Relaxed structures: Ca4BiTe2Br

In Ca4BiTe2Br, a fraction x of the Te atoms was replaced by S. Every composition used one cell of 8 atoms with 2 of these sites, and the atoms and the lattice relaxed.

Ca4BiTe2Br (I4/mmm), relaxed in rVV10 (VASP):
{"group": "I4/mmm", "cell": {"a": 6.368, "c": 12.872}, "sites": [["Bi", "2a", 0, 0, 0], ["Br", "2b", 0, 0, 0.5], ["Ca", "4c", 0, 0.5, 0], ["Ca", "4e", 0, 0, 0.2428], ["Te", "4d", 0, 0.5, 0.25]]}

Ca4BiTe2Br (I4/mmm), relaxed in BEEF-vdW (VASP):
{"group": "I4/mmm", "cell": {"a": 6.421, "c": 13.022}, "sites": [["Bi", "2a", 0, 0, 0], ["Br", "2b", 0, 0, 0.5], ["Ca", "4c", 0, 0.5, 0], ["Ca", "4e", 0, 0, 0.2406], ["Te", "4d", 0, 0.5, 0.25]]}

Ca4BiTe2Br (I4/mmm), relaxed in r2SCAN+D3(BJ) (our DFT code):
{"group": "I4/mmm", "cell": {"a": 6.297, "c": 12.738}, "sites": [["Bi", "2a", 0, 0, 0], ["Br", "2b", 0, 0, 0.5], ["Ca", "4c", 0, 0.5, 0], ["Ca", "4e", 0, 0, 0.2422], ["Te", "4d", 0, 0.5, 0.25]]}

Ca4BiTeSBr (I-4m2), relaxed in PBEsol (our DFT code):
{"group": "I-4m2", "cell": {"a": 6.125, "c": 12.242}, "sites": [["Bi", "2a", 0, 0, 0], ["Br", "2b", 0, 0, 0.5], ["Ca", "4e", 0, 0, 0.2473], ["Ca", "4f", 0, 0.5, 0.0193], ["S", "2c", 0, 0.5, 0.25], ["Te", "2d", 0, 0.5, 0.75]]}

Ca4BiTeSBr (I-4m2), relaxed in rVV10 (VASP):
{"group": "I-4m2", "cell": {"a": 6.221, "c": 12.455}, "sites": [["Bi", "2a", 0, 0, 0], ["Br", "2b", 0, 0, 0.5], ["Ca", "4e", 0, 0, 0.2467], ["Ca", "4f", 0, 0.5, 0.0204], ["S", "2c", 0, 0.5, 0.25], ["Te", "2d", 0, 0.5, 0.75]]}

Ca4BiTeSBr (I-4m2), relaxed in BEEF-vdW (VASP):
{"group": "I-4m2", "cell": {"a": 6.273, "c": 12.594}, "sites": [["Bi", "2a", 0, 0, 0], ["Br", "2b", 0, 0, 0.5], ["Ca", "4e", 0, 0, 0.2448], ["Ca", "4f", 0, 0.5, 0.0217], ["S", "2c", 0, 0.5, 0.25], ["Te", "2d", 0, 0.5, 0.75]]}

Ca4BiTeSBr (I-4m2), relaxed in r2SCAN+D3(BJ) (our DFT code):
{"group": "I-4m2", "cell": {"a": 6.154, "c": 12.319}, "sites": [["Bi", "2a", 0, 0, 0], ["Br", "2b", 0, 0, 0.5], ["Ca", "4e", 0, 0, 0.2464], ["Ca", "4f", 0, 0.5, 0.019], ["S", "2c", 0, 0.5, 0.25], ["Te", "2d", 0, 0.5, 0.75]]}

Ca4BiS2Br (I4/mmm), relaxed in PBEsol (our DFT code):
{"group": "I4/mmm", "cell": {"a": 5.946, "c": 11.932}, "sites": [["Bi", "2a", 0, 0, 0], ["Br", "2b", 0, 0, 0.5], ["Ca", "4c", 0, 0.5, 0], ["Ca", "4e", 0, 0, 0.2494], ["S", "4d", 0, 0.5, 0.25]]}

Ca4BiS2Br (I4/mmm), relaxed in rVV10 (VASP):
{"group": "I4/mmm", "cell": {"a": 6.037, "c": 12.117}, "sites": [["Bi", "2a", 0, 0, 0], ["Br", "2b", 0, 0, 0.5], ["Ca", "4c", 0, 0.5, 0], ["Ca", "4e", 0, 0, 0.2491], ["S", "4d", 0, 0.5, 0.25]]}

Ca4BiS2Br (I4/mmm), relaxed in BEEF-vdW (VASP):
{"group": "I4/mmm", "cell": {"a": 6.087, "c": 12.25}, "sites": [["Bi", "2a", 0, 0, 0], ["Br", "2b", 0, 0, 0.5], ["Ca", "4c", 0, 0.5, 0], ["Ca", "4e", 0, 0, 0.2474], ["S", "4d", 0, 0.5, 0.25]]}
